Relaxed structures: RuIr3O8

One point defect at a time was put into RuIr3O8: O vacancy (next to 2 Ir and 1 Ru); Ir vacancy; Ru-on-Ir antisite. The perfect cell has 24 atoms. Its lattice was held, and the atoms relaxed.

RuIr3O8 (R-3), relaxed in r2SCAN:
{"group": "R-3", "cell": {"a": 6.89, "c": 8.429}, "sites": [["Ir", "9d", 0, 0.5, 0.5], ["O", "6c", 0, 0, 0.1507], ["O", "18f", 0.0335, 0.2658, 0.6166], ["Ru", "3b", 0, 0, 0.5]]}

RuIr3O8 (R-3), relaxed in PBEsol:
{"group": "R-3", "cell": {"a": 6.863, "c": 8.395}, "sites": [["Ir", "9d", 0, 0.5, 0.5], ["O", "6c", 0, 0, 0.1502], ["O", "18f", 0.0331, 0.2654, 0.6166], ["Ru", "3b", 0, 0, 0.5]]}

A neutral O vacancy (next to 2 Ir and 1 Ru) in RuIr3O8 (R-3), 24-atom cell, relaxed in r2SCAN:
23
Lattice="0 -3.9779 -5.6193 3.4449 -1.9889 5.6193 -3.4449 -1.9889 5.6193" pbc="T T T"
O 0.023 -3.999 -4.28
Ru -0.01 -3.943 -1.416
O 1.708 -4.214 -0.46
O -1.018 -5.351 -0.435
O -0.726 -2.439 -0.402
Ir -1.715 -4.965 1.403
Ir 1.724 -4.982 1.396
Ir 0.037 -1.999 1.447
O 0.014 -3.986 1.543
O -0.736 -6.395 2.41
O 2.393 -3.353 2.37
O -1.699 -2.182 2.401
O 1.721 -5.762 3.22
O -2.422 -4.563 3.237
O 0.001 -3.96 4.064
Ir 0.001 -5.962 4.213
Ir -1.717 -2.974 4.218
Ir 1.704 -2.958 4.175
O 0.692 -5.561 6.037
O -1.705 -3.785 6.044
O 1.036 -2.59 6.027
Ru 0.02 -3.983 7.015
O -0.009 -3.979 9.973

A neutral O vacancy (next to 2 Ir and 1 Ru) in RuIr3O8 (R-3), 24-atom cell, relaxed in PBEsol:
23
Lattice="0 -3.9624 -5.597 3.4315 -1.9812 5.597 -3.4315 -1.9812 5.597" pbc="T T T"
O 0.02 -3.979 -4.275
Ru -0.005 -3.944 -1.411
O 1.704 -4.193 -0.453
O -1.013 -5.333 -0.432
O -0.715 -2.432 -0.408
Ir 1.718 -4.96 1.391
Ir -1.708 -4.945 1.397
O 0.013 -3.967 1.548
Ir 0.035 -1.987 1.452
O -0.729 -6.369 2.398
O 2.389 -3.342 2.36
O -1.696 -2.172 2.392
O 1.717 -5.748 3.206
O -2.414 -4.553 3.225
O -0.001 -3.944 4.045
Ir 0.002 -5.938 4.196
Ir -1.715 -2.964 4.202
Ir 1.689 -2.941 4.153
O 0.694 -5.534 6.011
O -1.701 -3.769 6.027
O 1.027 -2.577 5.999
Ru 0.018 -3.965 6.988
O -0.015 -3.964 9.933

A neutral Ir vacancy in RuIr3O8 (R-3), 24-atom cell, relaxed in r2SCAN:
23
Lattice="0 -3.9779 -5.6193 3.4449 -1.9889 5.6193 -3.4449 -1.9889 5.6193" pbc="T T T"
O 0.135 -4.07 -4.336
Ru 0 -3.978 -1.405
O 1.683 -4.13 -0.621
O -0.959 -5.419 -0.38
O -0.668 -2.367 -0.424
Ir -1.722 -4.972 1.405
Ir 0 -1.989 1.405
O -0.135 -3.886 1.526
O -0.657 -6.344 2.379
O -1.718 -2.107 2.42
O 2.482 -3.184 2.471
O -2.486 -4.526 3.19
O 0.668 -1.61 3.233
O 1.762 -5.815 3.431
O 0 -3.984 3.979
Ir 0 -5.967 4.214
Ir -1.722 -2.983 4.214
Ir 1.722 -2.983 4.214
O 0.657 -5.59 6.05
O -1.727 -3.86 6.009
O 0.963 -2.783 5.958
Ru 0 -3.978 7.024
O 0 -3.972 10.069

A neutral Ir vacancy in RuIr3O8 (R-3), 24-atom cell, relaxed in PBEsol:
23
Lattice="0 -3.9624 -5.597 3.4315 -1.9812 5.597 -3.4315 -1.9812 5.597" pbc="T T T"
O 0.128 -4.049 -4.322
Ru 0 -3.962 -1.399
O 1.682 -4.111 -0.608
O -0.952 -5.399 -0.38
O -0.671 -2.365 -0.422
Ir -1.716 -4.953 1.399
Ir 0 -1.981 1.399
O -0.128 -3.876 1.524
O -0.658 -6.324 2.37
O -1.714 -2.095 2.41
O 2.47 -3.184 2.462
O -2.48 -4.507 3.179
O 0.671 -1.597 3.22
O 1.749 -5.795 3.407
O -0.001 -3.967 3.958
Ir 0 -5.944 4.198
Ir -1.716 -2.972 4.198
Ir 1.716 -2.972 4.198
O 0.962 -2.759 5.934
O 0.658 -5.563 6.026
O -1.718 -3.849 5.985
Ru 0 -3.962 6.996
O 0.001 -3.958 10.035

A neutral Ru-on-Ir antisite in RuIr3O8 (R-3), 24-atom cell, relaxed in r2SCAN:
24
Lattice="0 -3.9779 -5.6193 3.4449 -1.9889 5.6193 -3.4449 -1.9889 5.6193" pbc="T T T"
O -0.004 -3.972 -4.352
Ru 0 -3.978 -1.405
O -1.03 -5.363 -0.423
O 1.722 -4.177 -0.414
O -0.685 -2.392 -0.422
Ir -1.722 -4.972 1.405
Ru 1.722 -4.972 1.405
Ir 0 -1.989 1.405
O 0.004 -3.984 1.542
O -0.684 -6.37 2.387
O 2.416 -3.379 2.385
O -1.729 -2.189 2.387
O 1.723 -5.767 3.224
O -2.415 -4.582 3.232
O 0.685 -1.586 3.232
O 0 -3.978 4.079
Ir 0 -5.967 4.214
Ir -1.722 -2.983 4.214
Ir 1.722 -2.983 4.214
O 0.684 -5.564 6.042
O -1.716 -3.778 6.042
O 1.029 -2.587 6.044
Ru 0 -3.978 7.024
O 0 -3.978 9.969

A neutral Ru-on-Ir antisite in RuIr3O8 (R-3), 24-atom cell, relaxed in PBEsol:
24
Lattice="0 -3.9624 -5.597 3.4315 -1.9812 5.597 -3.4315 -1.9812 5.597" pbc="T T T"
O -0.005 -3.956 -4.338
Ru 0 -3.962 -1.399
O -1.024 -5.342 -0.421
O 1.713 -4.159 -0.412
O -0.684 -2.385 -0.42
Ir -1.716 -4.953 1.399
Ru 1.716 -4.953 1.399
Ir 0 -1.981 1.399
O 0.005 -3.969 1.54
O -0.683 -6.347 2.378
O 2.409 -3.368 2.375
O -1.723 -2.178 2.378
O 1.719 -5.747 3.21
O -2.408 -4.564 3.219
O 0.684 -1.577 3.219
O 0 -3.962 4.059
Ir 0 -5.944 4.198
Ir -1.716 -2.972 4.198
Ir 1.716 -2.972 4.198
O 0.683 -5.54 6.018
O -1.708 -3.765 6.018
O 1.023 -2.576 6.021
Ru 0 -3.962 6.996
O 0 -3.962 9.933
